Computed properties of Y5Al3N8 (C2/m)

This crystal was built from Sc5Al3N8 (C2/m; itself made from ScN by substitution) by replacing Sc by Y.

Method
VASP relaxed the cell in r2SCAN, with PBE PAW potentials (N, Al, Y_sv), a 520 eV cutoff, Gaussian smearing of 0.1 eV. That geometry also served for the hybrid HSEsol (VASP). A copy was also relaxed with PBEsol (VASP).

Computing times, on virtual CPUs of a shared Intel Xeon server
Method | k-points | One run
r2SCAN (VASP) | 6×6×6 | not given
r2SCAN (GPAW) | 6×6×6 | 19 min on 8 CPUs
PBEsol (VASP) | 6×6×6 | not given
LAK (VASP) | 6×6×6 | not given
HSEsol (VASP) | 3×3×3 | not given
One run is the wall time to compute the 16-atom cell from scratch, at fixed geometry with those k-points, plus any analysis of its bands, orbitals and charges, which differs between methods.

A machine-learned potential finds that this structure, once disturbed, distorts and gains at least 11 meV per atom. A review of the runs doubts the band gap, harmonic-mean electron mass, harmonic-mean hole mass and volume per atom from PBEsol (VASP), as this method may have relaxed the cell to another structure than the given one.

Structure
data_Y5Al3N8
_symmetry_space_group_name_H-M 'C2/m'
_symmetry_Int_Tables_number 12
_cell_length_a 11.179
_cell_length_b 6.9
_cell_length_c 5.515
_cell_angle_alpha 90
_cell_angle_beta 105.52
_cell_angle_gamma 90
loop_
_atom_site_label
_atom_site_fract_x
_atom_site_fract_y
_atom_site_fract_z
N1 0.3891 0.2385 0.2299
N2 0.1428 0 0.2835
N3 0.6023 0 0.247
Al1 0 0.304 0
Al2 0 0.5 0.5
Y1 0.756 0 0.0015
Y2 0.25 0.25 0.5
Y3 0 0 0.5

Y has 6 N at 2.17 to 2.53 Å.

Stability
At 0 K, the machine-learned potential PET-OMat-S finds it unstable, with imaginary vibration at the zone centre (down to 116i cm⁻¹).

Properties
Property | r2SCAN | HSEsol | PBEsol
Band gap (eV) | 1.42 | 1.96 | 0.39
Formation energy (eV/atom) | −1.547 | n/a | −1.454
Volume per atom (Å³) | 12.81 | n/a | 12.16
Harmonic-mean electron mass (m_e) | 0.337 | n/a | 0.275
Harmonic-mean hole mass (m_e) | 0.48 | n/a | 0.43

In r2SCAN the gap is indirect; the valence edge is mainly N p; the conduction edge is mainly Y d.